Relaxed structures: KZnBi

One point defect at a time was put into KZnBi: Zn vacancy; Bi-on-Zn antisite; Zn-on-Bi antisite. The perfect cell has 24 atoms. Its lattice was held, and the atoms relaxed.

A neutral Zn vacancy in KZnBi (P4/nmm), 24-atom cell, relaxed in r2SCAN (VASP):
{"group": "I-4m2", "cell": {"a": 9.505, "c": 16.31}, "sites": [["Bi", "8i", 0, 0.2489, 0.4003], ["Bi", "8i", 0, 0.2535, 0.9073], ["K", "8i", 0, 0.2464, 0.1608], ["K", "8i", 0, 0.2497, 0.6684], ["Zn", "2b", 0, 0, 0.5], ["Zn", "4f", 0, 0.5, 0.5006], ["Zn", "8g", 0.2491, 0.2491, 0]]}

A neutral Zn vacancy in KZnBi (P4/nmm), 24-atom cell, relaxed in PBEsol (VASP):
{"group": "I-4m2", "cell": {"a": 9.439, "c": 16.133}, "sites": [["Bi", "8i", 0, 0.2485, 0.3993], ["Bi", "8i", 0, 0.2509, 0.9087], ["K", "8i", 0, 0.2465, 0.1604], ["K", "8i", 0, 0.2513, 0.6679], ["Zn", "2b", 0, 0, 0.5], ["Zn", "4f", 0, 0.5, 0.5001], ["Zn", "8g", 0.2488, 0.2488, 0.5]]}

A neutral Bi-on-Zn antisite in KZnBi (P4/nmm), 24-atom cell, relaxed in r2SCAN (VASP):
{"group": "I-4m2", "cell": {"a": 9.505, "c": 16.31}, "sites": [["Bi", "2a", 0, 0, 0], ["Bi", "8i", 0, 0.2503, 0.3995], ["Bi", "8i", 0, 0.2713, 0.8972], ["K", "8i", 0, 0.2394, 0.6678], ["K", "8i", 0, 0.2523, 0.1682], ["Zn", "2b", 0, 0, 0.5], ["Zn", "4f", 0, 0.5, 0.008], ["Zn", "8g", 0.2429, 0.2429, 0.5]]}

A neutral Bi-on-Zn antisite in KZnBi (P4/nmm), 24-atom cell, relaxed in PBEsol (VASP):
{"group": "I-4m2", "cell": {"a": 9.439, "c": 16.133}, "sites": [["Bi", "2b", 0, 0, 0.5], ["Bi", "8i", 0, 0.2498, 0.8987], ["Bi", "8i", 0, 0.2721, 0.3967], ["K", "8i", 0, 0.2391, 0.1676], ["K", "8i", 0, 0.2524, 0.6683], ["Zn", "2a", 0, 0, 0], ["Zn", "4f", 0, 0.5, 0.5088], ["Zn", "8g", 0.2435, 0.2435, 0]]}

A neutral Zn-on-Bi antisite in KZnBi (P4/nmm), 24-atom cell, relaxed in r2SCAN (VASP):
{"group": "I4mm", "cell": {"a": 9.505, "c": 16.31}, "sites": [["Bi", "2a", 0, 0, 0.1514], ["Bi", "4b", 0, 0.5, 0.1494], ["Bi", "8c", 0.2493, 0.2493, 0.8475], ["K", "2a", 0, 0, 0.4125], ["K", "2a", 0, 0, 0.9186], ["K", "4b", 0, 0.5, 0.415], ["K", "8c", 0.2486, 0.2486, 0.5861], ["Zn", "2a", 0, 0, 0.6821], ["Zn", "8d", 0, 0.2474, 0.743], ["Zn", "8d", 0, 0.2509, 0.2501]]}

A neutral Zn-on-Bi antisite in KZnBi (P4/nmm), 24-atom cell, relaxed in PBEsol (VASP):
{"group": "I4mm", "cell": {"a": 9.439, "c": 16.133}, "sites": [["Bi", "2a", 0, 0, 0.1507], ["Bi", "4b", 0, 0.5, 0.1487], ["Bi", "8c", 0.2491, 0.2491, 0.8477], ["K", "2a", 0, 0, 0.4122], ["K", "2a", 0, 0, 0.9184], ["K", "4b", 0, 0.5, 0.4146], ["K", "8c", 0.2479, 0.2479, 0.5865], ["Zn", "2a", 0, 0, 0.6824], ["Zn", "8d", 0, 0.2483, 0.7435], ["Zn", "8d", 0, 0.2509, 0.2497]]}
